Relaxed structures: MgCuMn3O8

In MgCuMn3O8, one Mn atom in 6 (site 1 of 2) was replaced by V, Sb or Bi. All runs used one cell of 26 atoms, in which the atoms and the lattice relaxed.

MgCuMn3O8 (C2/m), spin-polarized, relaxed in PBEsol (doubtful):
{"group": "C2/m", "cell": {"a": 9.605, "b": 5.669, "c": 5.629, "beta": 120.62}, "sites": [["Cu", "2a", 0, 0, 0], ["Mg", "2b", 0, 0.5, 0], ["Mn", "2c", 0, 0, 0.5], ["Mn", "4f", 0.25, 0.25, 0.5], ["O", "4i", 0.2346, 0, 0.7142], ["O", "4i", 0.2429, 0.5, 0.7064], ["O", "8j", 0.0222, 0.2324, 0.2747]]}

Sb substituting for Mn (site 1 of 2) in MgCuMn3O8 (C2/m), 1 in 6, spin-polarized, relaxed in PBEsol:
{"group": "C2/m", "cell": {"a": 10.397, "b": 5.667, "c": 10.447, "beta": 112.49}, "sites": [["Cu", "4i", 0.2329, 0, 0.2491], ["Mg", "4i", 0.2309, 0.5, 0.2478], ["Mn", "2a", 0, 0, 0], ["Mn", "8j", 0.02, 0.2452, 0.7573], ["O", "4i", 0.0917, 0, 0.3454], ["O", "4i", 0.0967, 0.5, 0.3606], ["O", "4i", 0.1279, 0.5, 0.851], ["O", "4i", 0.1336, 0, 0.8554], ["O", "8j", 0.0901, 0.2369, 0.1363], ["O", "8j", 0.1218, 0.2608, 0.6349], ["Sb", "2d", 0, 0.5, 0.5]]}

Bi substituting for Mn (site 1 of 2) in MgCuMn3O8 (C2/m), 1 in 6, spin-polarized, relaxed in PBEsol (doubtful):
{"group": "C2/m", "cell": {"a": 10.423, "b": 5.694, "c": 10.629, "beta": 109.96}, "sites": [["Bi", "2d", 0, 0.5, 0.5], ["Cu", "4i", 0.2424, 0, 0.2275], ["Mg", "4i", 0.2369, 0.5, 0.2105], ["Mn", "2a", 0, 0, 0], ["Mn", "8j", 0.0085, 0.2518, 0.773], ["O", "4i", 0.0912, 0, 0.3266], ["O", "4i", 0.1019, 0.5, 0.3282], ["O", "4i", 0.1065, 0.5, 0.8731], ["O", "4i", 0.1096, 0, 0.887], ["O", "8j", 0.1065, 0.2275, 0.1206], ["O", "8j", 0.1304, 0.2542, 0.6787]]}
